Relaxed structures: Pb2ZrTiO6

In Pb2ZrTiO6, every Pb atom was replaced by Ge, Sr or Ba. Each began in the structure of Pb2ZrTiO6, and the atoms and the lattice relaxed within its symmetry.

Ge2ZrTiO6 (I4mm), unstable to distortion according to a learned potential, relaxed in PBE (CP2K) (doubtful: it relaxed to a cell whose proportions differ from the given one's by over 8%):
{"group": "I4mm", "cell": {"a": 5.442, "c": 9.565}, "sites": [["Ge", "4b", 0, 0.5, 0.1043], ["O", "2a", 0, 0, 0.508], ["O", "2a", 0, 0, 0.9663], ["O", "8c", 0.2477, 0.2477, 0.7269], ["Ti", "2a", 0, 0, 0.7877], ["Zr", "2a", 0, 0, 0.312]]}
